Relaxed structures: Mo2N

Biaxial strain was applied to Mo2N in the (001) plane. Positive strain is tensile. The atoms and the rest of the lattice relaxed, so that the only stress is the imposed one.

Mo2N (I41/amd), +3.6% biaxial strain in the (001) plane, relaxed in PBEsol (Quantum ESPRESSO):
{"group": "I4_1/amd", "origin": 2, "cell": {"a": 4.368, "c": 7.676}, "sites": [["Mo", "8e", 0, 0.25, 0.1087], ["N", "4b", 0, 0.25, 0.375]]}

Mo2N (I41/amd), +3.6% biaxial strain in the (001) plane, other dimensions held, relaxed in PBEsol (Quantum ESPRESSO):
{"group": "I4_1/amd", "origin": 2, "cell": {"a": 4.368, "c": 7.957}, "sites": [["Mo", "8e", 0, 0.25, 0.1141], ["N", "4b", 0, 0.25, 0.375]]}
